Relaxed structures: CaTiO3

Biaxial strain was applied to CaTiO3 in the (001) plane. Positive strain is tensile. The atoms and the rest of the lattice relaxed, so that the only stress is the imposed one.

CaTiO3 (I4/mcm), unstable to distortion according to a learned potential, relaxed in PBEsol (Quantum ESPRESSO):
{"group": "I4/mcm", "cell": {"a": 5.333, "c": 7.747}, "sites": [["Ca", "4b", 0, 0.5, 0.25], ["O", "4a", 0, 0, 0.25], ["O", "8h", 0.1893, 0.3107, 0], ["Ti", "4c", 0, 0, 0]]}

CaTiO3 (I4/mcm), -2.4% biaxial strain in the (001) plane, relaxed in r2SCAN (VASP):
{"group": "I4/mcm", "cell": {"a": 5.243, "c": 7.921}, "sites": [["Ca", "4b", 0, 0.5, 0.25], ["O", "4a", 0, 0, 0.25], ["O", "8h", 0.1856, 0.3144, 0], ["Ti", "4c", 0, 0, 0]]}

CaTiO3 (I4/mcm), -2.4% biaxial strain in the (001) plane, relaxed in PBEsol (Quantum ESPRESSO):
{"group": "I4/mcm", "cell": {"a": 5.205, "c": 7.868}, "sites": [["Ca", "4b", 0, 0.5, 0.25], ["O", "4a", 0, 0, 0.25], ["O", "8h", 0.1829, 0.3171, 0], ["Ti", "4c", 0, 0, 0]]}

CaTiO3 (I4/mcm), -2.4% biaxial strain in the (001) plane, relaxed in PBE (VASP):
{"group": "I4/mcm", "cell": {"a": 5.282, "c": 7.967}, "sites": [["Ca", "4b", 0, 0.5, 0.25], ["O", "4a", 0, 0, 0.25], ["O", "8h", 0.1844, 0.3156, 0], ["Ti", "4c", 0, 0, 0]]}

CaTiO3 (I4/mcm), -1.2% biaxial strain in the (001) plane, relaxed in r2SCAN (VASP):
{"group": "I4/mcm", "cell": {"a": 5.308, "c": 7.856}, "sites": [["Ca", "4b", 0, 0.5, 0.25], ["O", "4a", 0, 0, 0.25], ["O", "8h", 0.1888, 0.3112, 0], ["Ti", "4c", 0, 0, 0]]}

CaTiO3 (I4/mcm), -1.2% biaxial strain in the (001) plane, relaxed in PBEsol (Quantum ESPRESSO):
{"group": "I4/mcm", "cell": {"a": 5.269, "c": 7.806}, "sites": [["Ca", "4b", 0, 0.5, 0.25], ["O", "4a", 0, 0, 0.25], ["O", "8h", 0.1861, 0.3139, 0], ["Ti", "4c", 0, 0, 0]]}

CaTiO3 (I4/mcm), -1.2% biaxial strain in the (001) plane, relaxed in PBE (VASP):
{"group": "I4/mcm", "cell": {"a": 5.347, "c": 7.9}, "sites": [["Ca", "4b", 0, 0.5, 0.25], ["O", "4a", 0, 0, 0.25], ["O", "8h", 0.1875, 0.3125, 0], ["Ti", "4c", 0, 0, 0]]}

CaTiO3 (I4/mcm), +1.2% biaxial strain in the (001) plane, relaxed in r2SCAN (VASP):
{"group": "I4/mcm", "cell": {"a": 5.437, "c": 7.737}, "sites": [["Ca", "4b", 0, 0.5, 0.25], ["O", "4a", 0, 0, 0.25], ["O", "8h", 0.1949, 0.3051, 0], ["Ti", "4c", 0, 0, 0]]}

CaTiO3 (I4/mcm), +1.2% biaxial strain in the (001) plane, relaxed in PBEsol (Quantum ESPRESSO):
{"group": "I4/mcm", "cell": {"a": 5.397, "c": 7.692}, "sites": [["Ca", "4b", 0, 0.5, 0.25], ["O", "4a", 0, 0, 0.25], ["O", "8h", 0.1922, 0.3078, 0], ["Ti", "4c", 0, 0, 0]]}

CaTiO3 (I4/mcm), +1.2% biaxial strain in the (001) plane, relaxed in PBE (VASP):
{"group": "I4/mcm", "cell": {"a": 5.476, "c": 7.781}, "sites": [["Ca", "4b", 0, 0.5, 0.25], ["O", "4a", 0, 0, 0.25], ["O", "8h", 0.1931, 0.3069, 0], ["Ti", "4c", 0, 0, 0]]}

CaTiO3 (I4/mcm), +2.4% biaxial strain in the (001) plane, relaxed in r2SCAN (VASP):
{"group": "I4/mcm", "cell": {"a": 5.501, "c": 7.684}, "sites": [["Ca", "4b", 0, 0.5, 0.25], ["O", "4a", 0, 0, 0.25], ["O", "8h", 0.1975, 0.3025, 0], ["Ti", "4c", 0, 0, 0]]}

CaTiO3 (I4/mcm), +2.4% biaxial strain in the (001) plane, relaxed in PBEsol (Quantum ESPRESSO):
{"group": "I4/mcm", "cell": {"a": 5.461, "c": 7.642}, "sites": [["Ca", "4b", 0, 0.5, 0.25], ["O", "4a", 0, 0, 0.25], ["O", "8h", 0.1947, 0.3053, 0], ["Ti", "4c", 0, 0, 0]]}

CaTiO3 (I4/mcm), +2.4% biaxial strain in the (001) plane, relaxed in PBE (VASP):
{"group": "I4/mcm", "cell": {"a": 5.541, "c": 7.729}, "sites": [["Ca", "4b", 0, 0.5, 0.25], ["O", "4a", 0, 0, 0.25], ["O", "8h", 0.1955, 0.3045, 0], ["Ti", "4c", 0, 0, 0]]}

CaTiO3 (I4/mcm), +2.4% biaxial strain in the (001) plane, other dimensions held, relaxed in r2SCAN (VASP):
{"group": "I4/mcm", "cell": {"a": 5.501, "c": 7.794}, "sites": [["Ca", "4b", 0, 0.5, 0.25], ["O", "4a", 0, 0, 0.25], ["O", "8h", 0.1973, 0.3027, 0], ["Ti", "4c", 0, 0, 0]]}

CaTiO3 (I4/mcm), +2.4% biaxial strain in the (001) plane, other dimensions held, relaxed in PBEsol (Quantum ESPRESSO):
{"group": "I4/mcm", "cell": {"a": 5.461, "c": 7.747}, "sites": [["Ca", "4b", 0, 0.5, 0.25], ["O", "4a", 0, 0, 0.25], ["O", "8h", 0.1945, 0.3055, 0], ["Ti", "4c", 0, 0, 0]]}

CaTiO3 (I4/mcm), +2.4% biaxial strain in the (001) plane, other dimensions held, relaxed in PBE (VASP):
{"group": "I4/mcm", "cell": {"a": 5.541, "c": 7.839}, "sites": [["Ca", "4b", 0, 0.5, 0.25], ["O", "4a", 0, 0, 0.25], ["O", "8h", 0.1953, 0.3047, 0], ["Ti", "4c", 0, 0, 0]]}
